Relaxed structures: Hf6ZrN7

The amount of C in Hf6ZrN7 was varied, by putting it in place of one N atom (site 2 of 4) in cells of 28 and 14 atoms. In each cell the atoms and the lattice relaxed.

Hf6ZrN7 (C2/m), relaxed in r2SCAN (VASP):
{"group": "C2/m", "cell": {"a": 10.108, "b": 4.524, "c": 7.155, "beta": 98.16}, "sites": [["Hf", "4i", 0.0698, 0.5, 0.7154], ["Hf", "4i", 0.1435, 0, 0.4268], ["Hf", "4i", 0.2142, 0.5, 0.1405], ["N", "2b", 0, 0.5, 0], ["N", "4i", 0.0732, 0, 0.7086], ["N", "4i", 0.1429, 0.5, 0.4293], ["N", "4i", 0.2189, 0, 0.1461], ["Zr", "2a", 0, 0, 0]]}

C substituting for N (site 2 of 4) in Hf6ZrN7 (C2/m), 7.14% C, relaxed in PBE (VASP):
28
Lattice="-5.0912 2.2716 0.0002 5.0971 6.8282 0.0044 -4.077 -2.2812 -7.1263" pbc="T T T"
N -4.08 -0.009 -7.123
N -4.066 4.547 -7.113
N -7.091 -0.009 -6.097
Hf -7.126 2.259 -6.116
N -2.005 2.271 -6.082
Hf -2.023 4.552 -6.116
Hf -5.085 -0.001 -5.098
Hf -5.089 4.541 -5.094
N -0.015 4.546 -5.067
N -5.115 2.27 -5.048
N -3.052 0.002 -4.073
Hf -3.058 2.273 -4.075
N -3.061 4.539 -4.082
Hf 2.029 4.547 -4.065
N -1.023 2.267 -3.062
N -1.011 6.83 -3.06
Hf -1.022 0.001 -3.035
Hf -1.007 4.545 -3.035
N -4.053 2.271 -2.069
C 1.031 4.55 -2.054
Hf 1.006 2.3 -2.029
Hf 1.014 6.798 -2.027
Hf -2.038 2.27 -1.016
N -2.066 4.541 -1.026
Hf 3.041 4.555 -1.017
N 3.032 6.833 -1.023
Zr -5.081 2.271 -0.003
Zr 0.015 4.551 -0.002

C substituting for N (site 2 of 4) in Hf6ZrN7 (C2/m), 14.3% C, relaxed in PBE (VASP):
14
Lattice="0 -4.5598 0 -5.1046 2.2799 -0.0007 1.0199 0 -7.1326" pbc="T T T"
N -4.08 0 -7.114
N -2.004 -2.28 -6.097
Hf -2.022 0 -6.125
Hf -0.005 -2.28 -5.105
N -0.026 0 -5.064
Hf -3.085 -2.28 -4.065
N -3.066 0 -4.097
N -1.022 -2.28 -3.079
Hf -1.01 0 -3.026
C -4.073 -2.28 -2.063
Hf -4.093 0 -2.029
Hf -2.061 -2.28 -1.036
N -2.067 0 -1.019
Zr -5.082 -2.28 -0.013

C substituting for N (site 2 of 4) in Hf6ZrN7 (C2/m), 14.3% C, relaxed in r2SCAN (VASP):
14
Lattice="0 -4.5396 0 -5.0826 2.2698 -0.001 1.0152 0 -7.1028" pbc="T T T"
N -4.064 0 -7.08
N -1.992 -2.27 -6.066
Hf -2.01 0 -6.103
Hf -0.006 -2.27 -5.085
N -0.029 0 -5.04
N -3.052 0 -4.084
Hf -3.075 -2.27 -4.046
N -1.018 -2.27 -3.071
Hf -1.004 0 -3.007
C -4.054 -2.27 -2.061
Hf -4.078 0 -2.019
Hf -2.057 -2.27 -1.034
N -2.062 0 -1.015
Zr -5.056 -2.27 -0.017
